Relaxed structures from a DFT study of Cr on Mg's site in MgO (Fm-3m)

They can include metastable forms and reference structures, such as a clean host or a free molecule. Learned potentials proposed many of the starting structures, and made any amorphous part.

A periodic cell (CrMg79O80, atomic moments summing to 3.5 μB), relaxed in r2SCAN:
160
Lattice="-4.204 8.408 8.408 -8.408 8.408 -4.204 -4.204 -8.408 8.408" pbc="T T T"
O -4.204 4.204 -2.102
Mg -8.408 6.302 -2.103
O -6.303 6.31 -2.107
O -8.408 8.407 -2.112
Cr 0.001 0 0
O -4.226 2.116 0
Mg -2.128 2.09 0
Mg -8.409 4.207 -0.001
O -6.311 4.212 -0.002
Mg -4.208 4.207 0
O -8.409 6.311 -0.005
Mg -6.304 6.309 -0.004
Mg -8.407 8.408 0
Mg -6.306 0 2.102
O -4.224 0 2.113
Mg -2.129 0 2.087
O -10.506 2.099 2.107
Mg -8.399 2.103 2.104
O -6.305 2.107 2.103
Mg -4.211 2.103 2.101
O -2.105 2.099 2.099
Mg -10.507 4.202 2.105
O -8.407 4.207 2.101
Mg -6.306 4.208 2.102
O -4.205 4.207 2.104
O -10.51 6.305 2.1
Mg -8.408 6.307 2.101
O -6.306 6.31 2.101
Mg -10.512 8.408 2.102
O -8.409 8.408 2.1
Mg -6.306 8.408 2.102
O -10.51 10.51 2.101
Mg -8.408 10.509 2.102
Mg -10.507 12.613 2.104
O -2.102 -4.204 4.204
Mg -6.299 -2.11 4.205
O -4.202 -2.106 4.205
Mg -2.104 -2.101 4.201
O -10.36 0 4.204
Mg -8.36 0 4.207
O -6.294 0 4.209
Mg -4.204 0 4.205
O -2.1 -0.001 4.2
Mg -10.484 2.09 4.205
O -8.386 2.116 4.205
Mg -6.299 2.11 4.206
O -4.202 2.106 4.205
Mg -2.104 2.1 4.202
O -10.509 4.201 4.204
Mg -8.403 4.207 4.205
O -6.301 4.212 4.206
Mg -4.202 4.207 4.205
O -2.102 4.204 4.204
Mg -10.511 6.305 4.203
O -8.409 6.306 4.203
Mg -6.307 6.31 4.207
O -4.203 6.311 4.208
O -10.515 8.408 4.2
Mg -8.414 8.408 4.203
O -6.308 8.409 4.209
Mg -10.511 10.51 4.204
O -8.409 10.51 4.204
O -10.509 12.615 4.203
Mg -6.306 -4.208 6.309
O -4.202 -4.207 6.309
Mg -8.398 -2.102 6.305
O -6.298 -2.106 6.309
Mg -4.202 -2.103 6.307
Mg -10.483 0 6.291
O -8.385 0 6.32
Mg -6.299 0 6.313
O -4.202 0.001 6.306
Mg -12.612 2.103 6.306
O -10.507 2.097 6.303
Mg -8.398 2.102 6.306
O -6.298 2.105 6.31
Mg -4.202 2.105 6.307
O -12.614 4.199 6.304
Mg -10.51 4.2 6.303
O -8.408 4.204 6.306
Mg -6.306 4.207 6.309
O -4.202 4.209 6.309
Mg -12.614 6.303 6.305
O -10.518 6.302 6.303
Mg -8.418 6.306 6.307
O -6.309 6.31 6.31
Mg -4.203 6.305 6.307
O -12.614 8.407 6.306
Mg -10.518 8.408 6.299
O -8.431 8.408 6.292
Mg -6.334 8.408 6.321
Mg -12.614 10.511 6.305
O -10.517 10.513 6.303
Mg -8.418 10.51 6.307
O -12.614 12.615 6.304
Mg -10.509 12.615 6.303
O -4.204 -6.302 8.409
O -6.307 -4.207 8.409
Mg -4.204 -4.202 8.409
O -8.406 -2.102 8.409
Mg -6.305 -2.103 8.409
O -4.204 -2.104 8.408
O -10.508 -0.001 8.404
Mg -8.402 0 8.41
O -6.301 0 8.412
Mg -4.204 0 8.408
O -12.613 2.097 8.404
Mg -10.509 2.097 8.405
O -8.407 2.102 8.41
Mg -6.305 2.102 8.409
O -4.204 2.103 8.408
Mg -12.613 4.201 8.407
O -10.515 4.195 8.406
Mg -8.412 4.201 8.408
O -6.307 4.207 8.409
Mg -4.204 4.201 8.408
Mg -14.712 6.308 8.411
O -12.614 6.302 8.407
Mg -10.517 6.298 8.406
O -8.43 6.292 8.407
Mg -6.332 6.318 8.407
O -4.204 6.302 8.408
Mg -12.612 8.408 8.407
O -10.522 8.408 8.404
Mg -8.455 8.408 8.406
O -6.456 8.408 8.408
Mg -14.712 10.509 8.411
O -12.614 10.513 8.407
Mg -10.517 10.518 8.407
Mg -6.309 -4.206 10.508
Mg -8.408 -2.101 10.511
O -6.306 -2.103 10.511
O -8.407 0 10.512
Mg -6.304 0 10.51
O -10.51 2.098 10.511
Mg -8.408 2.101 10.511
O -6.306 2.103 10.512
O -12.611 4.201 10.509
Mg -10.51 4.2 10.51
O -8.408 4.201 10.512
Mg -6.308 4.206 10.508
O -14.711 6.309 10.514
Mg -12.604 6.304 10.512
O -10.51 6.301 10.51
Mg -8.416 6.305 10.508
O -6.309 6.309 10.505
Mg -14.687 8.408 10.526
O -12.593 8.408 10.499
Mg -8.409 0 12.612
O -6.308 0 12.616
Mg -10.512 2.098 12.616
O -8.407 2.097 12.617
Mg -12.607 4.201 12.612
O -10.505 4.196 12.614
Mg -8.407 4.201 12.613
Mg -14.688 6.318 12.612
O -12.59 6.292 12.613
O -8.408 0.001 14.724
O -10.512 2.097 14.719
Mg -8.407 2.105 14.716

A periodic cell (CrMg79O80, charge -1, atomic moments summing to 4.1 μB), relaxed in r2SCAN:
160
Lattice="-4.204 8.408 8.408 -8.408 8.408 -4.204 -4.204 -8.408 8.408" pbc="T T T"
O -4.204 4.204 -2.102
Mg -8.409 6.327 -2.108
O -6.304 6.306 -2.099
O -8.41 8.408 -1.934
Cr 0 0 0
O -4.226 2.117 -0.003
Mg -2.096 2.08 -0.001
Mg -8.411 4.206 0.001
O -6.309 4.208 0
Mg -4.206 4.202 -0.003
Mg -10.509 6.309 0.001
O -8.411 6.291 0.021
Mg -6.312 6.31 0
Mg -8.412 8.408 0.04
Mg -10.509 10.507 0.001
Mg -6.306 0 2.102
O -4.225 0 2.117
Mg -2.091 0 2.088
O -10.507 2.102 2.099
Mg -8.409 2.098 2.108
O -6.306 2.104 2.102
Mg -4.204 2.098 2.096
O -2.105 2.102 2.105
Mg -10.514 4.199 2.106
O -8.408 4.2 2.105
Mg -6.306 4.204 2.102
O -4.204 4.2 2.099
O -10.513 6.305 2.106
Mg -8.409 6.298 2.107
O -6.306 6.304 2.102
Mg -10.518 8.408 2.105
O -8.414 8.408 2.108
Mg -6.306 8.408 2.102
O -10.513 10.51 2.106
Mg -8.409 10.518 2.107
Mg -10.514 12.617 2.106
O -2.102 -4.204 4.204
Mg -6.301 -2.11 4.205
O -4.205 -2.104 4.203
O -10.342 0 4.206
Mg -8.367 0 4.208
O -6.299 0 4.211
Mg -4.205 0 4.203
O -2.122 0 4.224
Mg -10.516 2.08 4.205
O -8.386 2.117 4.207
Mg -6.301 2.11 4.205
O -4.205 2.104 4.203
O -10.5 4.213 4.205
Mg -8.407 4.202 4.207
O -6.303 4.208 4.204
Mg -4.201 4.206 4.203
O -2.102 4.204 4.204
Mg -10.507 6.304 4.205
O -8.407 6.304 4.202
Mg -6.301 6.31 4.204
O -4.201 6.291 4.183
O -10.515 8.408 4.199
Mg -8.407 8.408 4.203
O -6.321 8.408 4.183
Mg -10.507 10.511 4.205
O -8.407 10.512 4.202
O -10.5 12.602 4.205
Mg -6.302 -4.209 6.31
O -4.203 -4.195 6.296
Mg -8.407 -2.099 6.305
O -6.302 -2.103 6.309
Mg -4.204 -2.104 6.303
Mg -10.524 0 6.295
O -8.388 0 6.327
Mg -6.303 0 6.314
O -4.209 0 6.311
Mg -12.613 2.081 6.299
O -10.508 2.102 6.309
Mg -8.408 2.099 6.305
O -6.302 2.103 6.309
Mg -4.204 2.103 6.303
O -12.613 4.213 6.316
Mg -10.514 4.199 6.302
O -8.408 4.204 6.306
Mg -6.302 4.209 6.31
O -4.203 4.194 6.296
Mg -12.613 6.304 6.309
O -10.514 6.305 6.303
Mg -8.409 6.309 6.307
O -6.308 6.306 6.303
Mg -4.203 6.327 6.313
O -12.607 8.408 6.301
Mg -10.513 8.408 6.298
O -8.428 8.408 6.285
Mg -6.292 8.408 6.317
Mg -12.613 10.511 6.31
O -10.514 10.511 6.303
Mg -8.409 10.507 6.307
O -12.613 12.602 6.316
Mg -10.514 12.617 6.302
O -4.204 -6.188 8.408
O -6.317 -4.195 8.408
Mg -4.204 -4.187 8.408
O -8.409 -2.104 8.41
Mg -6.31 -2.104 8.408
O -4.204 -2.099 8.408
O -10.496 0 8.429
Mg -8.409 0 8.409
O -6.302 0 8.413
Mg -4.204 0 8.408
O -12.615 2.116 8.429
Mg -10.516 2.098 8.408
O -8.409 2.104 8.41
Mg -6.31 2.103 8.407
O -4.204 2.098 8.408
Mg -12.615 4.202 8.409
O -10.513 4.2 8.408
Mg -8.409 4.206 8.405
O -6.317 4.194 8.407
Mg -4.204 4.187 8.408
O -4.204 6.188 8.408
O -12.611 6.304 8.409
Mg -10.515 6.298 8.407
O -8.43 6.291 8.405
Mg -6.3 6.327 8.407
O -14.694 8.408 8.388
Mg -12.611 8.408 8.409
O -10.517 8.408 8.401
Mg -8.449 8.408 8.404
O -6.475 8.408 8.406
O -12.611 10.512 8.409
Mg -10.515 10.518 8.407
Mg -6.303 -4.209 10.506
Mg -8.407 -2.11 10.505
O -6.304 -2.103 10.506
O -8.402 0 10.504
Mg -6.298 0 10.507
O -10.51 2.104 10.51
Mg -8.407 2.11 10.505
O -6.304 2.103 10.506
O -12.612 4.207 10.513
Mg -10.51 4.204 10.51
O -8.408 4.207 10.507
Mg -6.303 4.209 10.506
O -14.711 6.306 10.507
Mg -12.612 6.31 10.516
O -10.51 6.303 10.51
Mg -8.408 6.31 10.504
O -6.309 6.306 10.513
Mg -14.725 8.408 10.524
O -12.591 8.408 10.495
Mg -6.307 -2.099 12.611
Mg -8.404 0 12.572
Mg -10.504 2.098 12.612
O -8.405 2.116 12.591
Mg -6.307 2.099 12.611
Mg -12.611 4.206 12.615
O -10.507 4.2 12.612
Mg -8.405 4.202 12.611
Mg -14.72 6.327 12.613
O -12.591 6.29 12.615
O -8.406 0 14.546
O -10.513 2.102 14.711
Mg -8.407 2.081 14.721

A periodic cell (CrMg79O80, charge +1, atomic moments summing to 2.7 μB), relaxed in r2SCAN:
160
Lattice="-4.204 8.408 8.408 -8.408 8.408 -4.204 -4.204 -8.408 8.408" pbc="T T T"
O -8.407 8.408 -2.174
O -4.204 4.204 -2.102
Mg -8.408 6.291 -2.087
O -6.312 6.312 -2.109
Cr 0 0 0
O -4.197 2.092 0.001
Mg -2.117 2.117 0
Mg -8.408 4.202 0.002
O -6.307 4.204 -0.002
Mg -4.206 4.206 0
O -8.407 6.315 -0.007
Mg -6.303 6.303 0.002
O -10.498 8.408 -0.007
Mg -8.408 8.408 0.025
Mg -6.306 0 2.102
O -4.195 0 2.092
Mg -2.116 0 2.118
O -10.517 2.096 2.108
Mg -8.406 2.104 2.099
O -6.306 2.101 2.102
Mg -4.206 2.104 2.105
O -2.095 2.096 2.095
Mg -10.508 4.206 2.101
O -8.41 4.204 2.103
Mg -6.306 4.204 2.102
O -4.203 4.204 2.101
O -10.509 6.305 2.102
Mg -8.408 6.305 2.106
O -6.306 6.307 2.102
Mg -10.51 8.408 2.107
O -8.405 8.408 2.108
Mg -6.306 8.408 2.102
O -10.509 10.511 2.102
Mg -8.408 10.511 2.106
Mg -10.508 12.609 2.101
O -2.102 -4.204 4.204
Mg -6.302 -2.103 4.204
O -4.2 -2.102 4.203
Mg -2.103 -2.104 4.207
O -10.582 0 4.203
Mg -8.383 0 4.203
O -6.3 0 4.201
Mg -4.203 0 4.206
Mg -10.495 2.117 4.204
O -8.415 2.092 4.203
Mg -6.302 2.103 4.204
O -4.2 2.102 4.203
Mg -2.103 2.104 4.207
O -10.519 4.196 4.205
Mg -8.406 4.206 4.204
O -6.305 4.204 4.205
Mg -4.204 4.202 4.202
O -2.102 4.204 4.204
Mg -10.51 6.309 4.205
O -8.407 6.306 4.208
Mg -6.309 6.304 4.202
O -4.205 6.315 4.211
O -10.508 8.408 4.208
Mg -8.411 8.408 4.205
O -6.297 8.408 4.213
Mg -10.51 10.507 4.205
O -8.407 10.51 4.208
O -10.519 12.62 4.205
Mg -6.307 -4.202 6.304
O -4.203 -4.212 6.315
Mg -8.405 -2.104 6.306
O -6.306 -2.103 6.305
Mg -4.203 -2.099 6.306
Mg -10.494 0 6.32
O -8.415 0 6.294
Mg -6.301 0 6.305
O -4.2 0 6.304
Mg -12.612 2.117 6.321
O -10.516 2.096 6.299
Mg -8.405 2.104 6.307
O -6.306 2.103 6.305
Mg -4.203 2.099 6.306
O -12.613 4.196 6.297
Mg -10.509 4.207 6.308
O -8.408 4.204 6.306
Mg -6.307 4.201 6.304
O -4.203 4.212 6.315
Mg -12.613 6.309 6.306
O -10.51 6.305 6.307
Mg -8.411 6.304 6.305
O -6.3 6.312 6.313
Mg -4.204 6.291 6.291
O -12.617 8.408 6.308
Mg -10.515 8.408 6.306
O -8.402 8.408 6.318
Mg -6.322 8.408 6.292
Mg -12.613 10.507 6.306
O -10.51 10.511 6.307
Mg -8.411 10.512 6.305
O -12.613 12.62 6.297
Mg -10.509 12.609 6.308
O -4.204 -6.378 8.408
O -6.297 -4.212 8.407
Mg -4.204 -4.179 8.408
O -8.409 -2.102 8.404
Mg -6.306 -2.099 8.407
O -4.204 -2.099 8.408
O -10.52 0 8.399
Mg -8.406 0 8.407
O -6.308 0 8.403
Mg -4.204 0 8.408
O -12.611 2.092 8.401
Mg -10.508 2.104 8.41
O -8.409 2.102 8.404
Mg -6.306 2.099 8.407
O -4.204 2.099 8.408
Mg -12.612 4.206 8.41
O -10.511 4.204 8.406
Mg -8.41 4.202 8.408
O -6.297 4.212 8.407
Mg -4.204 4.179 8.408
O -12.616 6.306 8.409
Mg -10.514 6.305 8.408
O -8.401 6.315 8.409
Mg -6.321 6.291 8.408
O -4.204 6.378 8.408
Mg -12.613 8.408 8.405
O -10.516 8.408 8.411
Mg -8.433 8.408 8.408
O -6.235 8.408 8.409
O -12.616 10.51 8.409
Mg -10.514 10.511 8.408
Mg -6.308 -4.202 10.511
Mg -8.408 -2.103 10.506
O -6.307 -2.103 10.51
O -8.411 0 10.504
Mg -6.307 0 10.505
O -10.51 2.101 10.51
Mg -8.408 2.103 10.506
O -6.307 2.102 10.51
O -12.614 4.204 10.511
Mg -10.51 4.204 10.51
O -8.407 4.204 10.509
Mg -6.308 4.201 10.511
O -14.721 6.312 10.516
Mg -12.61 6.304 10.507
O -10.51 6.307 10.51
Mg -8.41 6.304 10.512
O -6.299 6.312 10.504
Mg -14.7 8.408 10.494
O -12.621 8.408 10.519
Mg -6.306 -2.104 12.609
Mg -8.409 0 12.587
O -6.318 0 12.618
Mg -10.513 2.104 12.61
O -8.409 2.092 12.619
Mg -6.306 2.104 12.609
Mg -12.61 4.202 12.612
O -10.509 4.204 12.613
Mg -8.408 4.206 12.61
Mg -14.699 6.291 12.612
O -12.619 6.315 12.611
O -10.504 2.096 14.721
Mg -8.408 2.117 14.699
O -8.409 0 14.785

A periodic cell (CrMg79O80, charge +3, atomic moments summing to 0.9 μB), relaxed in r2SCAN:
160
Lattice="-4.204 8.408 8.408 -8.408 8.408 -4.204 -4.204 -8.408 8.408" pbc="T T T"
O -8.408 8.408 -2.273
O -4.204 4.204 -2.102
Mg -8.408 6.268 -2.067
O -6.325 6.329 -2.128
Cr 0 0 0
O -4.187 2.076 0
Mg -2.138 2.161 -0.001
Mg -8.411 4.198 0.007
O -6.31 4.205 -0.005
Mg -4.213 4.213 -0.002
Mg -10.511 6.301 0.012
O -8.409 6.325 -0.013
Mg -6.306 6.3 0.01
O -10.484 8.408 -0.011
Mg -10.511 10.515 0.012
Mg -8.409 8.408 0.082
Mg -6.306 0 2.102
O -4.181 0 2.072
O -10.53 2.079 2.128
Mg -8.401 2.107 2.101
O -6.306 2.098 2.102
Mg -4.211 2.107 2.103
O -2.083 2.079 2.076
Mg -10.507 4.218 2.1
O -8.414 4.201 2.108
Mg -6.306 4.203 2.102
O -4.199 4.201 2.096
O -10.506 6.308 2.105
Mg -8.408 6.302 2.114
O -6.306 6.307 2.102
Mg -10.511 8.408 2.118
O -8.402 8.408 2.121
Mg -6.306 8.408 2.102
O -10.506 10.509 2.105
Mg -8.407 10.514 2.114
Mg -10.507 12.598 2.1
Mg -2.135 0 2.156
O -2.102 -4.204 4.204
Mg -6.29 -2.108 4.203
O -4.191 -2.101 4.198
O -10.756 0 4.203
Mg -8.304 0 4.204
O -6.28 0 4.197
Mg -4.2 0 4.211
O -8.426 2.076 4.204
Mg -6.29 2.108 4.203
O -4.192 2.101 4.198
Mg -10.475 2.16 4.205
O -10.531 4.197 4.207
Mg -8.399 4.213 4.206
O -6.302 4.205 4.209
Mg -4.202 4.198 4.197
O -2.102 4.204 4.204
Mg -10.506 6.32 4.208
O -8.401 6.308 4.216
Mg -6.306 6.3 4.194
O -4.203 6.325 4.216
O -10.503 8.408 4.215
Mg -8.414 8.408 4.204
O -6.282 8.408 4.218
Mg -10.506 10.496 4.208
O -8.401 10.508 4.216
O -10.53 12.619 4.207
Mg -6.306 -4.19 6.301
O -4.202 -4.214 6.327
Mg -8.399 -2.105 6.306
O -6.304 -2.099 6.3
Mg -4.2 -2.089 6.303
O -8.428 0 6.273
Mg -6.289 0 6.309
O -4.194 0 6.301
Mg -12.613 2.14 6.341
O -10.529 2.079 6.28
Mg -8.399 2.105 6.307
O -6.304 2.099 6.301
Mg -4.2 2.089 6.303
O -12.615 4.194 6.285
Mg -10.51 4.218 6.311
O -8.408 4.204 6.306
Mg -6.306 4.19 6.301
O -4.201 4.214 6.327
Mg -12.617 6.319 6.309
O -10.512 6.309 6.311
Mg -8.417 6.303 6.305
O -6.287 6.329 6.332
Mg -4.203 6.268 6.271
O -12.622 8.408 6.311
Mg -10.527 8.408 6.303
O -8.388 8.408 6.339
Mg -6.34 8.408 6.252
Mg -12.616 10.497 6.309
O -10.512 10.507 6.311
Mg -8.417 10.513 6.305
O -12.615 12.622 6.285
Mg -10.51 12.598 6.311
Mg -10.476 0 6.36
O -4.204 -6.479 8.408
O -6.286 -4.211 8.405
Mg -4.204 -4.115 8.408
O -8.415 -2.1 8.396
Mg -6.31 -2.087 8.404
O -4.204 -2.084 8.408
O -10.534 0 8.394
Mg -8.402 0 8.407
O -6.313 0 8.397
Mg -4.204 0 8.408
O -12.613 2.083 8.395
Mg -10.51 2.108 8.418
O -8.415 2.1 8.396
Mg -6.31 2.088 8.404
O -4.204 2.084 8.408
Mg -4.204 4.115 8.408
Mg -12.615 4.21 8.415
O -10.514 4.203 8.402
Mg -8.417 4.195 8.406
O -6.285 4.211 8.405
Mg -6.341 6.248 8.407
O -12.625 6.307 8.414
Mg -10.526 6.301 8.409
O -8.39 6.332 8.408
O -4.204 6.479 8.408
Mg -12.616 8.408 8.4
O -10.536 8.408 8.415
Mg -8.512 8.408 8.408
O -6.061 8.408 8.408
O -12.625 10.509 8.414
Mg -10.526 10.516 8.409
Mg -6.309 -4.19 10.512
Mg -8.409 -2.106 10.498
O -6.31 -2.1 10.507
O -8.414 0 10.49
Mg -6.305 0 10.494
O -10.51 2.101 10.51
Mg -8.409 2.106 10.498
O -6.31 2.101 10.507
O -12.617 4.207 10.516
Mg -10.51 4.205 10.51
O -8.403 4.207 10.504
Mg -6.309 4.19 10.512
O -14.733 6.329 10.536
Mg -12.606 6.301 10.509
O -10.51 6.31 10.51
Mg -8.415 6.301 10.511
O -6.287 6.329 10.484
Mg -14.681 8.408 10.455
O -12.635 8.408 10.54
Mg -8.407 0 12.53
Mg -6.305 -2.107 12.6
O -6.332 0 12.623
Mg -10.511 2.109 12.601
O -8.408 2.083 12.624
Mg -6.306 2.107 12.6
Mg -12.603 4.195 12.614
O -10.506 4.203 12.617
Mg -8.405 4.21 12.605
Mg -14.678 6.247 12.613
O -12.63 6.332 12.612
O -10.491 2.079 14.74
Mg -8.408 2.14 14.679
O -8.408 0 14.885

A periodic cell (CrMg38O39, charge +3, net moment 1 μB), relaxed in HSE06:
78
Lattice="-6.306 4.204 6.306 -6.306 -6.306 4.204 6.306 4.204 6.306" pbc="T T T"
O 0.002 -0.001 1.905
O -2.084 -2.091 2.079
Mg -2.135 -0.001 2.129
Mg -4.144 -4.175 4.198
O -4.227 -2.117 4.2
Mg -2.105 -2.1 4.197
Mg -4.197 0.006 4.201
O -2.086 -0.002 4.192
O -4.219 2.115 4.22
Mg -2.099 2.1 4.202
O 0.001 2.076 4.195
Mg 2.101 2.1 4.202
Mg 0.001 0.003 4.272
O -4.219 -4.221 6.282
O -6.305 -2.143 6.274
Mg -4.197 -2.112 6.3
O -2.086 -2.104 6.309
Mg -6.305 -0.099 6.308
O -4.227 0.012 6.301
Mg -2.104 -0.006 6.304
O 0.001 -0.022 6.326
Mg -4.145 2.07 6.303
O -2.104 2.114 6.306
Mg 0.001 2.1 6.306
O 2.107 2.115 6.307
O -6.305 2.381 6.301
O 4.395 4.202 6.301
Mg -6.305 -4.184 6.356
O -8.414 -2.108 8.417
Mg -6.305 -2.11 8.406
O -4.196 -2.108 8.417
Mg -2.135 -2.104 8.372
Mg -8.404 -0.004 8.401
O -6.305 0.013 8.371
Mg -4.206 -0.004 8.402
O -2.084 -0.014 8.422
Mg 0.001 0.028 8.355
O -4.22 2.112 8.384
Mg -2.098 2.103 8.406
O 0.001 2.086 8.436
Mg 2.1 2.102 8.406
Mg -4.168 4.202 8.435
O -2.107 4.206 8.39
Mg 0.002 4.208 8.401
O 2.111 4.206 8.39
Mg -6.305 2.071 8.452
O -10.701 -2.104 10.505
Mg -8.335 -2.104 10.505
O -6.306 -2.104 10.506
Mg -4.276 -2.104 10.505
O 0.002 -0.282 10.506
O -8.41 -0.017 10.5
Mg -6.304 -0.002 10.501
O -4.199 -0.016 10.501
Mg -2.159 0.029 10.504
O -6.305 2.121 10.482
Mg -4.199 2.105 10.502
O -2.077 2.086 10.506
Mg 0.001 2.197 10.499
O -4.218 4.202 10.498
Mg -2.107 4.21 10.507
O 0.001 4.242 10.534
O -2.085 6.319 10.525
Mg 0.001 6.282 10.451
Mg -6.305 2.095 12.536
Mg -8.405 -0.001 12.605
O -6.305 0.023 12.612
Mg -4.205 -0.002 12.605
O -2.085 -0.016 12.588
O -4.217 2.1 12.615
Mg -2.106 2.093 12.606
Mg -4.199 4.198 12.61
O -2.077 4.216 12.607
Mg -2.159 6.273 12.61
Cr -0.001 8.406 12.608
Mg -4.168 2.1 14.677
O -4.22 4.189 14.729
O -6.304 2.099 14.903

A periodic cell (CrMg38O39, charge +2, net moment 2 μB), relaxed in HSE06:
78
Lattice="-6.306 4.204 6.306 -6.306 -6.306 4.204 6.306 4.204 6.306" pbc="T T T"
O 0.006 0.005 1.922
O -2.087 -2.088 2.099
Mg -2.129 0.006 2.124
Cr -6.299 -6.301 4.207
Mg -4.163 -4.183 4.21
O -4.214 -2.106 4.212
Mg -2.1 -2.095 4.206
Mg -4.194 0.011 4.211
O -2.08 0.004 4.201
O -4.207 2.117 4.218
Mg -2.095 2.106 4.21
O 0.006 2.083 4.201
Mg 2.107 2.106 4.209
Mg 0.006 0.007 4.264
Mg -6.3 -4.175 6.342
O -4.208 -4.207 6.303
O -6.3 -2.121 6.293
Mg -4.194 -2.1 6.311
O -2.08 -2.093 6.323
Mg -6.3 -0.05 6.314
O -4.214 0.018 6.31
Mg -2.1 0.006 6.317
O 0.006 -0.012 6.335
Mg -4.164 2.095 6.312
O -2.098 2.117 6.314
Mg 0.006 2.111 6.316
O 2.109 2.117 6.314
O -6.301 2.291 6.313
O -8.404 -2.098 8.423
Mg -6.3 -2.1 8.415
O -4.196 -2.098 8.423
Mg -2.13 -2.096 8.4
Mg -8.402 0.007 8.412
O -6.301 0.015 8.389
Mg -4.199 0.007 8.412
O -2.087 -0.001 8.423
Mg 0.006 0.037 8.39
Mg -6.3 2.079 8.439
O -4.207 2.116 8.405
Mg -2.095 2.108 8.416
O 0.006 2.099 8.44
Mg 2.107 2.108 8.415
Mg -4.164 4.21 8.429
O -2.097 4.213 8.405
Mg 0.007 4.215 8.412
O 2.111 4.212 8.406
O -10.619 -2.095 10.517
Mg -8.36 -2.096 10.516
O -6.301 -2.095 10.516
Mg -4.24 -2.096 10.516
O -1.983 -2.096 10.517
O 0.006 -0.179 10.517
O -8.403 -0.003 10.514
Mg -6.299 0.005 10.513
O -4.195 -0.002 10.514
Mg -2.129 0.021 10.516
O -6.3 2.127 10.492
Mg -4.194 2.109 10.512
O -2.08 2.098 10.518
Mg 0.006 2.165 10.514
O -4.214 4.208 10.506
Mg -2.101 4.215 10.517
O 0.006 4.235 10.534
O -2.087 6.321 10.523
Mg 0.006 6.289 10.488
Mg -8.402 0.009 12.618
O -6.301 0.031 12.628
Mg -4.199 0.008 12.619
O -2.087 -0.003 12.61
Mg -6.3 2.107 12.562
O -4.214 2.11 12.629
Mg -2.1 2.104 12.617
Mg -4.194 4.21 12.623
O -2.08 4.22 12.615
Mg -2.13 6.298 12.617
Mg -4.164 2.108 14.706
O -4.208 4.202 14.729
O -6.3 2.11 14.903

A periodic cell (CrMg38O39, charge +1, net moment 3 μB), relaxed in HSE06:
78
Lattice="-6.306 4.204 6.306 -6.306 -6.306 4.204 6.306 4.204 6.306" pbc="T T T"
O 0.005 0.006 2.031
O -2.091 -2.092 2.103
Mg -2.108 0.006 2.119
Cr -6.301 -6.3 4.21
Mg -4.186 -4.186 4.211
O -4.206 -2.1 4.212
Mg -2.098 -2.096 4.209
Mg -4.196 0.008 4.209
O -2.087 0.005 4.205
Mg 0.006 0.006 4.231
O -4.203 2.114 4.214
Mg -2.097 2.108 4.21
O 0.006 2.097 4.206
Mg 2.109 2.108 4.21
Mg -6.3 -4.189 6.324
O -4.202 -4.203 6.308
O -6.3 -2.107 6.304
Mg -4.196 -2.097 6.313
O -2.088 -2.095 6.317
Mg -6.3 -0.015 6.312
O -4.207 0.011 6.311
Mg -2.098 0.007 6.313
O 0.006 -0.001 6.323
Mg -4.187 2.098 6.311
O -2.101 2.116 6.313
Mg 0.006 2.108 6.314
O 2.113 2.116 6.313
O -6.301 2.185 6.311
O -8.407 -2.097 8.422
Mg -6.3 -2.098 8.414
O -4.193 -2.097 8.422
Mg -2.108 -2.095 8.403
Mg -8.402 0.006 8.413
O -6.3 0.01 8.402
Mg -4.197 0.006 8.414
O -2.091 0.002 8.419
Mg 0.006 0.018 8.405
Mg -6.3 2.097 8.423
O -4.203 2.113 8.409
Mg -2.097 2.108 8.415
O 0.006 2.104 8.426
Mg 2.109 2.108 8.415
Mg -4.187 4.21 8.425
O -2.101 4.212 8.406
Mg 0.006 4.213 8.415
O 2.113 4.212 8.406
O -10.58 -2.095 10.516
Mg -8.383 -2.095 10.516
O -6.3 -2.096 10.516
Mg -4.217 -2.096 10.516
O -2.02 -2.096 10.516
O 0.006 -0.071 10.517
O -8.407 -0.001 10.515
Mg -6.301 0.007 10.514
O -4.194 -0.002 10.515
Mg -2.108 0.017 10.517
O -6.3 2.116 10.505
Mg -4.196 2.107 10.515
O -2.087 2.103 10.517
Mg 0.006 2.129 10.515
O -4.206 4.209 10.511
Mg -2.097 4.212 10.515
O 0.007 4.222 10.524
O -2.092 6.317 10.52
Mg 0.006 6.304 10.504
Mg -8.402 0.007 12.618
O -6.299 0.018 12.622
Mg -4.197 0.007 12.618
O -2.091 0.001 12.614
Mg -6.3 2.108 12.597
O -4.207 2.109 12.623
Mg -2.098 2.106 12.619
Mg -4.196 4.211 12.62
O -2.088 4.215 12.617
Mg -2.108 6.301 12.617
Mg -4.186 2.109 14.709
O -4.202 4.206 14.725
O -6.3 2.108 14.796
